Relaxed structures: In4P2AsSb

In In4P2AsSb, one P atom in 10 (site 1 of 2) was replaced by Si or Se. All runs used one cell of 40 atoms, in which the atoms and the lattice relaxed.

In4P2AsSb (I-4), relaxed in r2SCAN+D3(BJ):
{"group": "I-4", "cell": {"a": 6.092, "c": 12.134}, "sites": [["As", "2b", 0, 0, 0.5], ["In", "8g", 0.2282, 0.7393, 0.8791], ["P", "2a", 0, 0, 0], ["P", "2d", 0, 0.5, 0.75], ["Sb", "2c", 0, 0.5, 0.25]]}

Si substituting for P (site 1 of 2) in In4P2AsSb (I-4), 1 in 10, relaxed in r2SCAN:
{"group": "I-4", "cell": {"a": 13.706, "c": 12.198}, "sites": [["As", "2c", 0, 0.5, 0.25], ["As", "8g", 0.0994, 0.201, 0.7486], ["In", "8g", 0.0381, 0.3504, 0.6279], ["In", "8g", 0.0501, 0.8391, 0.3709], ["In", "8g", 0.0506, 0.8627, 0.8693], ["In", "8g", 0.0606, 0.3492, 0.1298], ["In", "8g", 0.2416, 0.7489, 0.6279], ["P", "2d", 0, 0.5, 0.75], ["P", "8g", 0.1012, 0.2011, 0.2524], ["P", "8g", 0.1013, 0.7, 0.4996], ["Sb", "2b", 0, 0, 0.5], ["Sb", "8g", 0.0987, 0.6999, 0.998], ["Si", "2a", 0, 0, 0]]}

Si substituting for P (site 1 of 2) in In4P2AsSb (I-4), 1 in 10, relaxed in PBEsol:
{"group": "I-4", "cell": {"a": 13.637, "c": 12.13}, "sites": [["As", "2c", 0, 0.5, 0.25], ["As", "8g", 0.0993, 0.201, 0.7486], ["In", "8g", 0.0378, 0.3505, 0.6278], ["In", "8g", 0.05, 0.8389, 0.3709], ["In", "8g", 0.0508, 0.8629, 0.869], ["In", "8g", 0.0607, 0.3491, 0.1298], ["In", "8g", 0.2417, 0.7489, 0.6278], ["P", "2d", 0, 0.5, 0.75], ["P", "8g", 0.1012, 0.2012, 0.2526], ["P", "8g", 0.1015, 0.7, 0.4996], ["Sb", "2b", 0, 0, 0.5], ["Sb", "8g", 0.0985, 0.7, 0.9977], ["Si", "2a", 0, 0, 0]]}

Si substituting for P (site 1 of 2) in In4P2AsSb (I-4), 1 in 10, relaxed in r2SCAN+D3(BJ):
{"group": "I-4", "cell": {"a": 13.64, "c": 12.138}, "sites": [["As", "2c", 0, 0.5, 0.25], ["As", "8g", 0.0994, 0.201, 0.7485], ["In", "8g", 0.0379, 0.3504, 0.6279], ["In", "8g", 0.0501, 0.839, 0.3708], ["In", "8g", 0.0507, 0.8628, 0.8692], ["In", "8g", 0.0607, 0.3492, 0.1299], ["In", "8g", 0.2417, 0.7488, 0.6279], ["P", "2d", 0, 0.5, 0.75], ["P", "8g", 0.1012, 0.2012, 0.2525], ["P", "8g", 0.1014, 0.7, 0.4996], ["Sb", "2b", 0, 0, 0.5], ["Sb", "8g", 0.0986, 0.6999, 0.9979], ["Si", "2a", 0, 0, 0]]}

Se substituting for P (site 1 of 2) in In4P2AsSb (I-4), 1 in 10, relaxed in r2SCAN:
{"group": "I-4", "cell": {"a": 13.747, "c": 12.28}, "sites": [["As", "2c", 0, 0.5, 0.25], ["As", "8g", 0.1024, 0.2007, 0.7473], ["In", "8g", 0.0398, 0.3514, 0.6284], ["In", "8g", 0.0495, 0.839, 0.3726], ["In", "8g", 0.0522, 0.8522, 0.861], ["In", "8g", 0.062, 0.3506, 0.1296], ["In", "8g", 0.2388, 0.7493, 0.6275], ["P", "2d", 0, 0.5, 0.75], ["P", "8g", 0.0993, 0.6996, 0.5003], ["P", "8g", 0.0999, 0.2018, 0.2523], ["Sb", "2b", 0, 0, 0.5], ["Sb", "8g", 0.0991, 0.7001, 0.0017], ["Se", "2a", 0, 0, 0]]}

Se substituting for P (site 1 of 2) in In4P2AsSb (I-4), 1 in 10, relaxed in PBEsol:
{"group": "I-4", "cell": {"a": 13.682, "c": 12.213}, "sites": [["As", "2c", 0, 0.5, 0.25], ["As", "8g", 0.1026, 0.2007, 0.7472], ["In", "8g", 0.0397, 0.3515, 0.6285], ["In", "8g", 0.0493, 0.8388, 0.3726], ["In", "8g", 0.0522, 0.8524, 0.8612], ["In", "8g", 0.0622, 0.3506, 0.1296], ["In", "8g", 0.2384, 0.7494, 0.6276], ["P", "2d", 0, 0.5, 0.75], ["P", "8g", 0.0991, 0.6996, 0.5003], ["P", "8g", 0.0999, 0.2019, 0.2522], ["Sb", "2b", 0, 0, 0.5], ["Sb", "8g", 0.0992, 0.7, 0.0019], ["Se", "2a", 0, 0, 0]]}

Se substituting for P (site 1 of 2) in In4P2AsSb (I-4), 1 in 10, relaxed in r2SCAN+D3(BJ):
{"group": "I-4", "cell": {"a": 13.68, "c": 12.22}, "sites": [["As", "2c", 0, 0.5, 0.25], ["As", "8g", 0.1026, 0.2008, 0.7473], ["In", "8g", 0.0399, 0.3514, 0.6284], ["In", "8g", 0.0495, 0.8389, 0.3725], ["In", "8g", 0.0521, 0.8524, 0.8609], ["In", "8g", 0.0621, 0.3506, 0.1297], ["In", "8g", 0.2387, 0.7493, 0.6275], ["P", "2d", 0, 0.5, 0.75], ["P", "8g", 0.0992, 0.6996, 0.5003], ["P", "8g", 0.0999, 0.2018, 0.2523], ["Sb", "2b", 0, 0, 0.5], ["Sb", "8g", 0.0991, 0.7002, 0.0017], ["Se", "2a", 0, 0, 0]]}
